Relaxed structures: Nb2O5

In Nb2O5, a fraction x of the Nb atoms was replaced by Ta. Every composition used one cell of 14 atoms with 4 of these sites, and the atoms and the lattice relaxed.

TaNb3O10 (P1), relaxed in PBEsol:
14
Lattice="-2.4352 6.3971 -0.0165 2.4463 6.4013 -0.0118 -0.0063 -1.3661 -5.3714" pbc="T T T"
O -0.255 6.483 -5.271
O 0.347 8.979 -4.714
O 1.933 5.383 -4.057
Nb 1.267 7.175 -4.077
Nb 1.241 3.608 -3.986
O 0.343 1.765 -3.382
O -0.247 4.267 -2.825
O 0.259 7.161 -2.58
O -0.333 9.659 -2.024
O -1.92 6.051 -1.361
Nb -1.253 7.836 -1.397
Ta -1.26 4.25 -1.291
O -0.346 2.461 -0.702
O 0.259 4.948 -0.132

TaNbO5 (P-1), relaxed in PBEsol:
{"group": "P-1", "cell": {"a": 4.877, "b": 5.535, "c": 6.846, "alpha": 102.96, "beta": 110.69, "gamma": 90.2}, "sites": [["Nb", "2i", 0.3846, 0.7617, 0.2768], ["O", "2i", 0.1033, 0.7477, 0.9979], ["O", "2i", 0.1344, 0.628, 0.4115], ["O", "2i", 0.2746, 0.1278, 0.4097], ["O", "2i", 0.3383, 0.0234, 0.7794], ["O", "2i", 0.4415, 0.5212, 0.7775], ["Ta", "2i", 0.0984, 0.7373, 0.7145]]}

Ta3NbO10 (P1), relaxed in PBEsol:
14
Lattice="-2.4408 6.4085 -0.0348 2.4316 6.405 -0.037 0.0034 -1.3493 -5.3623" pbc="T T T"
O -0.258 6.502 -5.281
O 0.34 9.004 -4.726
Ta 1.237 7.17 -4.161
Ta 1.258 3.597 -3.973
O 1.925 5.388 -4.048
O 0.343 1.789 -3.381
O -0.26 4.281 -2.823
O 0.25 7.184 -2.606
O -0.356 9.683 -2.05
Ta -1.245 7.862 -1.473
O -1.939 6.075 -1.376
Nb -1.241 4.31 -1.3
O -0.342 2.448 -0.693
O 0.248 4.957 -0.148
